Relaxed structures from a DFT study of As on W's site in WS2 (P63/mmc)

They can include metastable forms and reference structures, such as a clean host or a free molecule. Learned potentials proposed many of the starting structures, and made any amorphous part.

A periodic cell (AsS36W17, charge +1), relaxed in r2SCAN+rVV10:
54
Lattice="9.5115 0 0 4.7557 8.2372 0 0 0 12.4942" pbc="T T T"
S 4.741 0.907 1.536
S 7.971 6.437 1.524
S 11.065 6.391 1.53
S 1.66 0.812 1.556
S 7.852 0.863 1.591
S 6.362 3.645 1.589
S 3.182 3.667 1.564
S 9.451 3.78 1.562
S 4.756 6.433 1.579
W 3.203 1.838 3.125
W 6.262 1.783 3.14
As 9.827 2.013 3.13
W 4.769 4.583 3.124
W 11.116 4.599 3.124
W 7.909 4.674 3.127
W 6.416 7.259 3.122
W 9.512 7.324 3.123
W 12.595 7.278 3.103
S 1.664 0.802 4.694
S 4.729 0.902 4.717
S 7.847 0.875 4.651
S 3.179 3.673 4.685
S 6.362 3.651 4.669
S 9.459 3.785 4.696
S 4.747 6.437 4.656
S 7.973 6.437 4.723
S 11.079 6.403 4.708
S 3.165 1.825 7.809
S 6.334 1.822 7.806
S 9.503 1.825 7.806
S 4.75 4.57 7.808
S 7.921 4.571 7.807
S 11.088 4.569 7.806
S 6.333 7.317 7.808
S 9.503 7.319 7.811
S 12.676 7.32 7.805
W 1.584 0.917 9.363
W 4.756 0.918 9.366
W 7.925 0.916 9.363
W 3.17 3.662 9.363
W 6.341 3.66 9.363
W 9.511 3.662 9.363
W 4.754 6.41 9.364
W 7.924 6.407 9.363
W 11.098 6.408 9.361
S 3.16 1.827 10.921
S 6.337 1.826 10.922
S 9.502 1.826 10.919
S 4.748 4.574 10.918
S 7.918 4.572 10.918
S 11.09 4.573 10.918
S 6.334 7.32 10.919
S 9.505 7.316 10.917
S 12.672 7.32 10.92

A periodic cell (AsS36W17, charge -1), relaxed in r2SCAN+rVV10:
54
Lattice="9.5115 0 0 4.7557 8.2372 0 0 0 12.4942" pbc="T T T"
S 4.754 0.904 1.529
S 7.956 6.427 1.544
S 11.082 6.415 1.537
S 1.669 0.812 1.553
S 7.888 0.894 1.623
S 3.151 3.654 1.567
S 6.344 3.659 1.588
S 9.463 3.792 1.555
S 4.752 6.409 1.588
W 3.215 1.805 3.123
W 6.28 1.796 3.126
As 9.829 2.02 3.114
W 4.738 4.563 3.124
W 7.901 4.65 3.126
W 11.092 4.625 3.124
W 6.388 7.263 3.123
W 9.509 7.325 3.125
W 12.625 7.29 3.127
S 7.888 0.891 4.631
S 1.667 0.813 4.687
S 4.751 0.903 4.72
S 3.151 3.653 4.681
S 6.343 3.66 4.662
S 9.464 3.787 4.692
S 4.754 6.408 4.662
S 7.955 6.428 4.704
S 11.082 6.414 4.712
S 3.163 1.825 7.804
S 6.335 1.824 7.802
S 9.504 1.826 7.804
S 4.749 4.572 7.805
S 7.919 4.571 7.804
S 11.089 4.571 7.804
S 6.333 7.317 7.805
S 9.506 7.319 7.804
S 12.674 7.32 7.801
W 1.584 0.916 9.364
W 4.755 0.917 9.364
W 7.924 0.915 9.364
W 3.168 3.661 9.363
W 6.34 3.659 9.364
W 9.51 3.662 9.364
W 4.752 6.409 9.363
W 7.925 6.408 9.363
W 11.097 6.408 9.363
S 3.162 1.826 10.923
S 6.335 1.824 10.926
S 9.503 1.826 10.923
S 4.749 4.572 10.922
S 7.918 4.572 10.921
S 11.09 4.572 10.922
S 6.333 7.318 10.923
S 9.506 7.318 10.922
S 12.674 7.32 10.925

A periodic cell (AsS36W17, charge -1, atomic moments summing to 1.6 μB), relaxed in r2SCAN+rVV10:
54
Lattice="9.5115 0 0 4.7557 8.2372 0 0 0 12.4942" pbc="T T T"
S 1.671 0.823 1.527
S 4.748 0.904 1.532
S 9.473 3.785 1.531
S 7.955 6.428 1.543
S 11.079 6.41 1.536
S 7.853 0.873 1.566
S 3.168 3.663 1.564
S 6.353 3.654 1.584
S 4.752 6.423 1.586
W 3.208 1.824 3.122
W 6.272 1.796 3.123
As 9.789 1.992 3.115
W 4.752 4.572 3.123
W 7.917 4.647 3.122
W 11.106 4.609 3.122
W 6.396 7.279 3.123
W 9.513 7.326 3.122
W 12.616 7.282 3.123
S 1.67 0.823 4.714
S 4.747 0.903 4.713
S 7.852 0.872 4.68
S 3.167 3.662 4.681
S 6.354 3.654 4.661
S 9.472 3.781 4.712
S 4.753 6.422 4.66
S 7.955 6.427 4.702
S 11.079 6.409 4.709
S 3.164 1.827 7.807
S 6.336 1.825 7.804
S 9.504 1.827 7.805
S 4.75 4.573 7.806
S 7.92 4.572 7.807
S 11.09 4.572 7.806
S 6.333 7.318 7.807
S 9.505 7.319 7.807
S 12.675 7.321 7.803
W 1.584 0.917 9.365
W 4.756 0.918 9.366
W 7.925 0.916 9.365
W 3.17 3.662 9.365
W 6.34 3.66 9.365
W 9.511 3.662 9.366
W 4.753 6.409 9.366
W 7.925 6.408 9.365
W 11.098 6.409 9.364
S 3.163 1.827 10.925
S 6.337 1.825 10.928
S 9.504 1.826 10.926
S 4.75 4.572 10.925
S 7.919 4.571 10.923
S 11.091 4.572 10.923
S 6.334 7.319 10.924
S 9.506 7.317 10.923
S 12.675 7.32 10.927

A periodic cell (AsS36W17, charge -3), relaxed in r2SCAN+rVV10:
54
Lattice="9.5115 0 0 4.7557 8.2372 0 0 0 12.4942" pbc="T T T"
S 4.787 0.899 1.534
S 7.858 0.855 1.53
S 11.113 6.422 1.544
S 1.678 0.86 1.558
S 3.174 3.646 1.592
S 6.368 3.661 1.593
S 9.535 3.751 1.557
S 4.784 6.397 1.599
S 7.961 6.411 1.584
W 3.254 1.793 3.14
W 6.291 1.812 3.138
As 9.487 1.835 3.125
W 4.762 4.556 3.141
W 7.946 4.605 3.139
W 11.122 4.634 3.14
W 6.39 7.29 3.142
W 9.543 7.325 3.139
W 12.662 7.259 3.143
S 1.685 0.86 4.72
S 4.791 0.896 4.743
S 3.175 3.644 4.69
S 6.37 3.66 4.685
S 9.534 3.751 4.725
S 4.784 6.396 4.688
S 7.963 6.41 4.695
S 11.112 6.419 4.736
S 7.852 0.849 4.751
S 3.171 1.828 7.801
S 6.342 1.826 7.797
S 9.51 1.833 7.801
S 4.757 4.579 7.796
S 7.925 4.575 7.804
S 11.095 4.576 7.801
S 6.335 7.319 7.803
S 9.512 7.323 7.801
S 12.682 7.327 7.797
W 1.59 0.92 9.362
W 4.764 0.92 9.366
W 7.931 0.92 9.365
W 3.178 3.665 9.364
W 6.342 3.657 9.362
W 9.517 3.666 9.367
W 4.755 6.41 9.368
W 7.93 6.413 9.365
W 11.105 6.412 9.363
S 3.169 1.828 10.928
S 6.344 1.825 10.933
S 9.513 1.828 10.929
S 4.759 4.574 10.932
S 7.92 4.574 10.924
S 11.097 4.577 10.927
S 6.338 7.323 10.926
S 9.513 7.321 10.928
S 12.681 7.324 10.931

A periodic cell (AsS36W17, charge -2, atomic moments summing to 0.7 μB), relaxed in r2SCAN+rVV10:
54
Lattice="9.5115 0 0 4.7557 8.2372 0 0 0 12.4942" pbc="T T T"
S 1.682 0.827 1.526
S 4.763 0.909 1.523
S 9.482 3.799 1.527
S 7.953 6.429 1.548
S 11.091 6.423 1.534
S 7.881 0.891 1.58
S 3.154 3.656 1.567
S 6.348 3.663 1.58
S 4.758 6.411 1.582
W 3.222 1.805 3.12
W 6.286 1.808 3.119
As 9.795 1.998 3.12
W 4.742 4.566 3.12
W 7.911 4.643 3.12
W 11.094 4.63 3.12
W 6.387 7.275 3.121
W 9.517 7.331 3.12
W 12.639 7.291 3.122
S 1.685 0.826 4.713
S 4.764 0.907 4.716
S 7.883 0.888 4.66
S 3.154 3.656 4.674
S 6.348 3.663 4.658
S 9.482 3.796 4.715
S 4.758 6.41 4.66
S 7.954 6.427 4.693
S 11.091 6.422 4.707
S 3.171 1.83 7.806
S 6.342 1.827 7.803
S 9.511 1.831 7.805
S 4.756 4.577 7.805
S 7.925 4.575 7.807
S 11.095 4.577 7.806
S 6.338 7.321 7.808
S 9.511 7.324 7.806
S 12.68 7.326 7.802
W 1.59 0.921 9.366
W 4.763 0.921 9.368
W 7.932 0.92 9.367
W 3.176 3.666 9.367
W 6.345 3.662 9.366
W 9.517 3.666 9.368
W 4.757 6.413 9.368
W 7.93 6.412 9.367
W 11.104 6.413 9.366
S 3.17 1.829 10.929
S 6.343 1.827 10.933
S 9.511 1.83 10.929
S 4.756 4.576 10.929
S 7.924 4.575 10.926
S 11.097 4.577 10.927
S 6.339 7.323 10.928
S 9.512 7.321 10.928
S 12.68 7.325 10.931

A periodic cell (AsS36W17, charge +1), relaxed in r2SCAN+rVV10:
54
Lattice="9.5115 0 0 4.7557 8.2372 0 0 0 12.4942" pbc="T T T"
S 1.663 0.843 1.542
S 4.75 0.945 1.502
S 7.881 0.903 1.541
S 3.2 3.692 1.53
S 6.386 3.682 1.546
S 9.474 3.799 1.534
S 11.094 6.421 1.493
S 4.784 6.469 1.545
S 7.992 6.472 1.49
W 6.284 1.81 3.084
W 3.222 1.875 3.104
As 9.865 2.071 3.14
W 4.791 4.614 3.087
W 11.148 4.631 3.092
W 7.939 4.719 3.09
W 6.451 7.29 3.097
W 12.614 7.317 3.061
W 9.538 7.359 3.091
S 7.907 0.929 4.585
S 6.389 3.679 4.624
S 4.769 6.468 4.62
S 1.668 0.836 4.693
S 4.764 0.942 4.683
S 3.206 3.707 4.66
S 9.486 3.808 4.672
S 11.111 6.437 4.674
S 8 6.463 4.697
S 3.179 1.82 7.782
S 6.349 1.818 7.779
S 9.517 1.819 7.779
S 4.766 4.565 7.78
S 7.934 4.565 7.781
S 11.104 4.564 7.78
S 6.348 7.31 7.782
S 9.519 7.313 7.784
S 12.69 7.314 7.779
W 1.596 0.909 9.338
W 4.769 0.911 9.34
W 7.938 0.909 9.339
W 3.183 3.655 9.338
W 6.354 3.654 9.338
W 9.523 3.654 9.339
W 4.767 6.402 9.339
W 7.937 6.4 9.339
W 11.111 6.401 9.337
S 3.174 1.821 10.898
S 6.351 1.82 10.899
S 9.518 1.82 10.898
S 4.764 4.568 10.896
S 7.933 4.566 10.896
S 11.104 4.566 10.896
S 6.348 7.314 10.897
S 9.52 7.312 10.894
S 12.688 7.313 10.898

A periodic cell (AsS36W17, atomic moments summing to 0.9 μB), relaxed in r2SCAN+rVV10:
54
Lattice="9.5115 0 0 4.7557 8.2372 0 0 0 12.4942" pbc="T T T"
S 1.661 0.835 1.548
S 4.754 0.925 1.522
S 11.089 6.422 1.525
S 7.973 6.453 1.524
S 7.875 0.899 1.577
S 3.18 3.682 1.552
S 6.367 3.673 1.577
S 9.466 3.789 1.552
S 4.765 6.44 1.577
W 3.223 1.846 3.116
W 6.288 1.803 3.112
As 9.877 2.051 3.113
W 4.766 4.591 3.115
W 11.121 4.63 3.116
W 7.923 4.683 3.117
W 6.417 7.283 3.116
W 9.523 7.345 3.114
W 12.621 7.309 3.108
S 7.897 0.912 4.616
S 1.664 0.835 4.684
S 4.756 0.925 4.707
S 3.18 3.682 4.678
S 6.367 3.671 4.652
S 9.467 3.792 4.684
S 4.763 6.441 4.651
S 11.094 6.426 4.702
S 7.974 6.452 4.707
S 3.165 1.823 7.804
S 6.337 1.821 7.801
S 9.505 1.823 7.803
S 4.751 4.569 7.803
S 7.921 4.568 7.803
S 11.09 4.567 7.803
S 6.335 7.315 7.804
S 9.507 7.316 7.805
S 12.676 7.317 7.801
W 1.583 0.913 9.362
W 4.756 0.914 9.362
W 7.925 0.912 9.362
W 3.169 3.658 9.362
W 6.34 3.656 9.361
W 9.51 3.657 9.362
W 4.753 6.405 9.361
W 7.925 6.404 9.362
W 11.098 6.404 9.361
S 3.164 1.823 10.921
S 6.336 1.822 10.922
S 9.505 1.823 10.922
S 4.751 4.569 10.92
S 7.919 4.569 10.919
S 11.091 4.569 10.92
S 6.335 7.315 10.92
S 9.507 7.315 10.919
S 12.675 7.316 10.922

A periodic cell (AsS36W17, charge -1), relaxed in r2SCAN+rVV10:
54
Lattice="9.5115 0 0 4.7557 8.2372 0 0 0 12.4942" pbc="T T T"
S 1.579 0.85 1.607
S 4.695 0.926 1.558
S 3.086 3.667 1.589
S 6.289 3.67 1.605
S 9.406 3.796 1.581
S 4.694 6.416 1.606
S 7.889 6.446 1.567
S 11.023 6.428 1.563
S 7.862 0.927 1.668
W 7.844 4.675 3.149
W 3.161 1.829 3.157
W 6.222 1.814 3.155
As 9.705 2.005 3.161
W 4.679 4.578 3.151
W 11.041 4.638 3.151
W 6.33 7.271 3.153
W 9.451 7.342 3.153
W 12.57 7.301 3.151
S 1.591 0.828 4.709
S 7.844 0.911 4.659
S 3.093 3.67 4.713
S 6.289 3.67 4.696
S 9.402 3.788 4.716
S 4.691 6.413 4.696
S 7.895 6.441 4.739
S 11.029 6.424 4.739
S 4.695 0.922 4.752
S 3.168 1.832 7.832
S 6.34 1.831 7.83
S 9.509 1.832 7.829
S 4.753 4.577 7.831
S 7.923 4.577 7.832
S 11.094 4.577 7.831
S 6.338 7.323 7.832
S 9.511 7.326 7.833
S 12.68 7.325 7.829
W 1.585 0.92 9.393
W 4.757 0.921 9.395
W 7.928 0.92 9.393
W 3.17 3.665 9.394
W 6.341 3.664 9.394
W 9.511 3.665 9.393
W 4.755 6.411 9.393
W 7.927 6.411 9.393
W 11.099 6.411 9.393
S 3.167 1.832 10.956
S 6.341 1.831 10.958
S 9.51 1.832 10.957
S 4.753 4.577 10.956
S 7.923 4.578 10.954
S 11.094 4.577 10.955
S 6.338 7.323 10.955
S 9.511 7.323 10.954
S 12.68 7.324 10.956

A periodic cell (AsS36W17, charge -2, atomic moments summing to 0.7 μB), relaxed in r2SCAN+rVV10:
54
Lattice="9.5115 0 0 4.7557 8.2372 0 0 0 12.4942" pbc="T T T"
S 4.787 0.897 1.535
S 11.109 6.418 1.543
S 1.675 0.86 1.581
S 7.867 0.856 1.565
S 3.174 3.645 1.587
S 6.367 3.662 1.589
S 9.53 3.753 1.572
S 4.786 6.397 1.594
S 7.965 6.411 1.576
W 3.251 1.793 3.136
W 6.293 1.812 3.136
As 9.498 1.848 3.123
W 4.761 4.556 3.136
W 7.941 4.612 3.136
W 11.12 4.631 3.136
W 6.397 7.285 3.137
W 9.539 7.321 3.136
W 12.659 7.259 3.137
S 1.677 0.858 4.689
S 4.787 0.895 4.737
S 7.867 0.854 4.706
S 3.174 3.645 4.685
S 6.368 3.662 4.681
S 9.53 3.748 4.698
S 4.786 6.397 4.681
S 7.965 6.411 4.696
S 11.109 6.416 4.729
S 3.17 1.828 7.807
S 6.342 1.827 7.805
S 9.511 1.831 7.808
S 4.755 4.576 7.807
S 7.926 4.574 7.808
S 11.094 4.575 7.807
S 6.338 7.321 7.808
S 9.511 7.322 7.808
S 12.681 7.323 7.805
W 1.59 0.919 9.368
W 4.761 0.921 9.369
W 7.931 0.919 9.369
W 3.175 3.664 9.368
W 6.345 3.663 9.368
W 9.516 3.665 9.37
W 4.759 6.411 9.369
W 7.93 6.411 9.369
W 11.103 6.411 9.368
S 3.168 1.828 10.931
S 6.342 1.828 10.931
S 9.511 1.829 10.93
S 4.755 4.574 10.931
S 7.924 4.574 10.929
S 11.096 4.576 10.929
S 6.34 7.322 10.93
S 9.512 7.321 10.929
S 12.681 7.323 10.931

A periodic cell (AsS76W37, charge +1), relaxed in r2SCAN+rVV10:
114
Lattice="-11.0967 -8.2372 0 -12.6819 5.4914 0 -6.341 0 -12.4942" pbc="T T T"
S -15.78 3.612 -10.952
S -15.761 -7.423 -10.931
S -23.746 -4.579 -10.93
S -20.57 -4.602 -10.889
S -14.267 -4.58 -10.936
S -17.486 -4.43 -10.928
S -9.578 -1.875 -10.949
S -25.33 -1.844 -10.932
S -22.179 -1.832 -10.929
S -15.851 -1.798 -10.932
S -12.702 -1.848 -10.933
S -19.037 -1.737 -10.946
S -23.792 0.895 -10.929
S -20.617 0.943 -10.932
S -17.442 0.941 -10.938
S -14.264 0.906 -10.933
S -11.153 0.881 -10.947
S -8.026 0.851 -10.901
S -19.031 3.707 -10.897
W -14.211 -6.404 -9.365
As -17.112 -6.209 -9.363
W -25.331 -3.681 -9.367
W -22.167 -3.664 -9.364
W -12.691 -3.673 -9.366
W -15.821 -3.611 -9.366
W -19.02 -3.518 -9.359
W -8.045 -0.952 -9.377
W -23.764 -0.93 -9.365
W -20.618 -0.877 -9.365
W -17.441 -0.872 -9.366
W -14.27 -0.91 -9.366
W -11.128 -0.938 -9.366
W -22.219 1.818 -9.366
W -19.024 1.85 -9.368
W -15.841 1.817 -9.369
W -12.689 1.825 -9.367
W -9.606 1.753 -9.355
W -17.313 4.517 -9.373
S -15.762 -7.43 -7.803
S -20.571 -4.601 -7.831
S -14.267 -4.579 -7.795
S -11.109 -4.595 -7.802
S -17.48 -4.43 -7.798
S -9.571 -1.87 -7.786
S -25.331 -1.847 -7.799
S -22.18 -1.831 -7.799
S -15.849 -1.795 -7.8
S -12.703 -1.847 -7.8
S -19.035 -1.734 -7.782
S -20.615 0.947 -7.801
S -17.442 0.945 -7.798
S -14.266 0.907 -7.802
S -11.16 0.878 -7.784
S -8.027 0.858 -7.834
S -15.782 3.612 -7.786
S -19.032 3.707 -7.848
S -12.652 3.657 -7.801
S -17.437 -6.406 -4.684
S -14.265 -6.406 -4.681
S -11.097 -6.407 -4.678
S -22.191 -3.661 -4.681
S -19.021 -3.658 -4.683
S -15.851 -3.66 -4.681
S -12.681 -3.66 -4.678
S -9.512 -3.663 -4.68
S -20.608 -0.914 -4.68
S -17.437 -0.915 -4.681
S -14.266 -0.915 -4.68
S -11.098 -0.914 -4.68
S -7.926 -0.915 -4.686
S -4.754 -0.916 -4.683
S -19.023 1.831 -4.682
S -15.851 1.831 -4.681
S -12.681 1.832 -4.68
S -9.512 1.83 -4.685
S -14.266 4.578 -4.68
W -12.682 -7.322 -3.118
W -20.607 -4.576 -3.124
W -17.436 -4.575 -3.123
W -14.267 -4.576 -3.121
W -11.097 -4.577 -3.118
W -7.926 -4.576 -3.121
W -22.192 -1.83 -3.12
W -19.022 -1.83 -3.121
W -15.852 -1.83 -3.121
W -12.682 -1.83 -3.12
W -9.511 -1.83 -3.123
W -6.342 -1.83 -3.124
W -17.437 0.915 -3.122
W -14.267 0.916 -3.121
W -11.096 0.917 -3.121
W -7.927 0.915 -3.126
W -4.756 0.916 -3.123
W -15.851 3.661 -3.121
W -12.681 3.662 -3.121
S -14.268 -6.407 -1.56
S -11.097 -6.407 -1.558
S -22.19 -3.662 -1.561
S -19.022 -3.661 -1.563
S -15.851 -3.661 -1.561
S -12.682 -3.66 -1.559
S -9.51 -3.66 -1.561
S -6.34 -3.66 -1.563
S -20.607 -0.915 -1.56
S -17.436 -0.915 -1.561
S -14.268 -0.914 -1.561
S -11.095 -0.914 -1.562
S -7.926 -0.915 -1.565
S -4.756 -0.915 -1.565
S -15.852 1.831 -1.562
S -12.681 1.833 -1.561
S -9.509 1.831 -1.564
S -6.341 1.831 -1.565
S -14.268 4.576 -1.559

A periodic cell (AsS76W37, charge -3), relaxed in r2SCAN+rVV10:
114
Lattice="-11.0967 -8.2372 0 -12.6819 5.4914 0 -6.341 0 -12.4942" pbc="T T T"
S -17.419 -4.482 -10.951
S -8.003 0.849 -10.956
S -15.755 -7.375 -10.943
S -23.745 -4.593 -10.921
S -20.579 -4.589 -10.908
S -14.262 -4.593 -10.908
S -25.316 -1.857 -10.929
S -9.529 -1.861 -10.929
S -22.163 -1.841 -10.921
S -19.008 -1.802 -10.928
S -15.839 -1.803 -10.931
S -12.683 -1.849 -10.921
S -23.773 0.895 -10.92
S -20.598 0.919 -10.921
S -17.422 0.927 -10.922
S -14.252 0.908 -10.925
S -11.109 0.889 -10.928
S -15.807 3.639 -10.929
S -19.007 3.665 -10.907
As -17.468 -6.401 -9.375
W -14.189 -6.427 -9.358
W -25.327 -3.68 -9.359
W -22.166 -3.673 -9.359
W -12.676 -3.679 -9.359
W -19.024 -3.611 -9.358
W -15.814 -3.606 -9.358
W -7.955 -0.976 -9.358
W -23.749 -0.939 -9.359
W -20.588 -0.906 -9.359
W -17.424 -0.898 -9.359
W -14.26 -0.912 -9.359
W -11.101 -0.937 -9.359
W -22.198 1.816 -9.359
W -19.011 1.833 -9.359
W -15.823 1.825 -9.36
W -12.673 1.81 -9.359
W -9.556 1.81 -9.358
W -17.382 4.526 -9.358
S -15.754 -7.376 -7.775
S -20.579 -4.589 -7.809
S -14.262 -4.593 -7.809
S -11.091 -4.597 -7.798
S -17.419 -4.481 -7.768
S -25.315 -1.857 -7.789
S -9.53 -1.861 -7.788
S -22.163 -1.841 -7.798
S -19.008 -1.801 -7.79
S -15.839 -1.802 -7.787
S -12.683 -1.849 -7.797
S -8.006 0.848 -7.762
S -20.598 0.919 -7.798
S -17.422 0.927 -7.797
S -14.252 0.908 -7.794
S -11.109 0.889 -7.79
S -15.807 3.639 -7.789
S -12.648 3.644 -7.797
S -19.006 3.665 -7.811
S -17.436 -6.406 -4.686
S -14.266 -6.406 -4.682
S -11.096 -6.405 -4.679
S -22.194 -3.659 -4.681
S -19.024 -3.66 -4.682
S -15.852 -3.662 -4.683
S -12.68 -3.661 -4.681
S -9.511 -3.662 -4.679
S -20.609 -0.915 -4.679
S -17.438 -0.916 -4.681
S -14.266 -0.916 -4.68
S -11.095 -0.916 -4.682
S -7.924 -0.915 -4.683
S -4.754 -0.914 -4.682
S -19.022 1.83 -4.682
S -15.852 1.831 -4.68
S -12.682 1.832 -4.68
S -9.51 1.833 -4.683
S -14.267 4.579 -4.681
W -12.681 -7.32 -3.117
W -20.609 -4.575 -3.117
W -17.438 -4.576 -3.122
W -14.267 -4.575 -3.119
W -11.096 -4.576 -3.115
W -7.925 -4.576 -3.118
W -22.194 -1.83 -3.115
W -19.024 -1.83 -3.118
W -15.853 -1.832 -3.12
W -12.68 -1.831 -3.117
W -9.509 -1.83 -3.119
W -6.339 -1.83 -3.119
W -17.437 0.915 -3.118
W -14.266 0.915 -3.118
W -11.095 0.915 -3.12
W -7.925 0.917 -3.122
W -4.755 0.917 -3.121
W -15.851 3.663 -3.118
W -12.681 3.663 -3.118
S -14.267 -6.405 -1.556
S -11.097 -6.406 -1.551
S -22.194 -3.66 -1.553
S -19.022 -3.661 -1.556
S -15.853 -3.662 -1.556
S -12.682 -3.661 -1.554
S -9.51 -3.66 -1.555
S -6.34 -3.66 -1.554
S -20.608 -0.915 -1.554
S -17.437 -0.916 -1.556
S -14.267 -0.916 -1.557
S -11.095 -0.915 -1.556
S -7.924 -0.913 -1.558
S -4.755 -0.913 -1.557
S -15.851 1.831 -1.556
S -12.681 1.83 -1.556
S -9.511 1.83 -1.558
S -6.341 1.832 -1.558
S -14.267 4.578 -1.554

A periodic cell (AsS76W37, charge -2, atomic moments summing to 0.7 μB), relaxed in r2SCAN+rVV10:
114
Lattice="-11.0967 -8.2372 0 -12.6819 5.4914 0 -6.341 0 -12.4942" pbc="T T T"
S -15.746 -7.411 -10.959
S -17.466 -4.438 -10.959
S -23.757 -4.587 -10.933
S -20.595 -4.586 -10.915
S -14.282 -4.585 -10.927
S -9.552 -1.852 -10.94
S -25.326 -1.848 -10.937
S -22.179 -1.83 -10.933
S -19.033 -1.766 -10.945
S -15.855 -1.793 -10.938
S -12.7 -1.846 -10.933
S -23.793 0.904 -10.933
S -20.62 0.938 -10.933
S -17.44 0.939 -10.933
S -14.265 0.908 -10.938
S -11.132 0.893 -10.94
S -7.99 0.88 -10.906
S -15.804 3.629 -10.945
S -19.03 3.681 -10.914
W -14.207 -6.426 -9.371
As -17.149 -6.24 -9.37
W -25.337 -3.676 -9.371
W -22.179 -3.665 -9.371
W -12.695 -3.673 -9.371
W -19.052 -3.568 -9.371
W -15.843 -3.6 -9.37
W -23.764 -0.926 -9.371
W -20.609 -0.883 -9.371
W -17.442 -0.882 -9.371
W -14.273 -0.909 -9.37
W -11.124 -0.932 -9.37
W -7.982 -0.946 -9.371
W -22.22 1.827 -9.371
W -19.031 1.849 -9.371
W -15.833 1.824 -9.371
W -12.691 1.815 -9.371
W -9.566 1.802 -9.37
W -17.374 4.509 -9.371
S -15.746 -7.411 -7.782
S -20.595 -4.586 -7.827
S -14.282 -4.585 -7.814
S -11.111 -4.588 -7.809
S -17.466 -4.438 -7.782
S -9.551 -1.852 -7.801
S -25.326 -1.848 -7.804
S -22.179 -1.83 -7.809
S -19.033 -1.766 -7.797
S -15.855 -1.793 -7.803
S -12.7 -1.846 -7.808
S -20.62 0.938 -7.808
S -17.44 0.939 -7.808
S -14.265 0.908 -7.803
S -11.132 0.893 -7.801
S -7.99 0.88 -7.835
S -15.804 3.629 -7.796
S -19.03 3.68 -7.827
S -12.661 3.651 -7.809
S -17.436 -6.407 -4.69
S -14.265 -6.406 -4.684
S -11.096 -6.406 -4.682
S -22.194 -3.66 -4.685
S -19.023 -3.66 -4.687
S -15.851 -3.661 -4.686
S -12.681 -3.661 -4.684
S -9.512 -3.662 -4.684
S -20.609 -0.915 -4.684
S -17.437 -0.915 -4.686
S -14.266 -0.915 -4.685
S -11.096 -0.915 -4.687
S -7.926 -0.915 -4.69
S -4.754 -0.915 -4.686
S -19.023 1.831 -4.686
S -15.852 1.831 -4.684
S -12.682 1.832 -4.685
S -9.511 1.831 -4.69
S -14.267 4.578 -4.683
W -12.681 -7.321 -3.119
W -20.608 -4.576 -3.124
W -17.437 -4.576 -3.126
W -14.266 -4.576 -3.122
W -11.096 -4.576 -3.12
W -7.925 -4.576 -3.123
W -22.193 -1.83 -3.12
W -19.023 -1.83 -3.124
W -15.852 -1.831 -3.124
W -12.681 -1.83 -3.123
W -9.51 -1.83 -3.125
W -6.34 -1.83 -3.125
W -17.437 0.916 -3.123
W -14.266 0.916 -3.123
W -11.096 0.916 -3.125
W -7.925 0.916 -3.128
W -4.755 0.916 -3.124
W -15.851 3.662 -3.122
W -12.682 3.662 -3.122
S -14.267 -6.407 -1.558
S -11.096 -6.406 -1.556
S -22.192 -3.662 -1.56
S -19.022 -3.661 -1.563
S -15.853 -3.661 -1.562
S -12.682 -3.66 -1.559
S -9.51 -3.66 -1.561
S -6.341 -3.66 -1.562
S -20.607 -0.914 -1.561
S -17.437 -0.915 -1.562
S -14.267 -0.915 -1.562
S -11.095 -0.914 -1.562
S -7.925 -0.913 -1.564
S -4.756 -0.914 -1.562
S -15.852 1.831 -1.561
S -12.681 1.831 -1.561
S -9.51 1.83 -1.565
S -6.341 1.831 -1.564
S -14.267 4.577 -1.557

A periodic cell (AsS36W17, charge -1), relaxed in r2SCAN+rVV10:
54
Lattice="9.5115 0 0 4.7557 8.2372 0 0 0 12.4942" pbc="T T T"
S 4.764 0.899 1.542
S 11.102 6.401 1.549
S 1.664 0.805 1.575
S 7.91 0.887 1.629
S 3.169 3.644 1.576
S 6.366 3.645 1.601
S 9.475 3.769 1.571
S 4.77 6.393 1.595
S 7.968 6.421 1.553
W 3.23 1.799 3.138
W 6.303 1.78 3.136
As 9.89 2.036 3.138
W 4.758 4.552 3.136
W 7.919 4.648 3.139
W 11.111 4.612 3.137
W 6.404 7.248 3.139
W 9.524 7.317 3.136
W 12.648 7.283 3.134
S 7.915 0.884 4.636
S 1.676 0.803 4.71
S 4.766 0.895 4.731
S 3.171 3.646 4.697
S 6.363 3.644 4.675
S 9.474 3.77 4.706
S 4.766 6.393 4.675
S 7.972 6.423 4.721
S 11.104 6.403 4.721
S 3.162 1.826 7.806
S 6.336 1.824 7.805
S 9.502 1.827 7.806
S 4.749 4.571 7.808
S 7.918 4.571 7.808
S 11.088 4.572 7.808
S 6.332 7.317 7.808
S 9.506 7.319 7.808
S 12.673 7.32 7.804
W 1.581 0.915 9.366
W 4.754 0.917 9.367
W 7.923 0.915 9.368
W 3.166 3.66 9.367
W 6.338 3.658 9.368
W 9.508 3.66 9.368
W 4.75 6.407 9.367
W 7.923 6.407 9.367
W 11.096 6.407 9.367
S 3.161 1.826 10.926
S 6.334 1.824 10.931
S 9.504 1.826 10.929
S 4.748 4.572 10.928
S 7.917 4.573 10.927
S 11.089 4.571 10.928
S 6.332 7.318 10.926
S 9.505 7.319 10.926
S 12.675 7.319 10.931
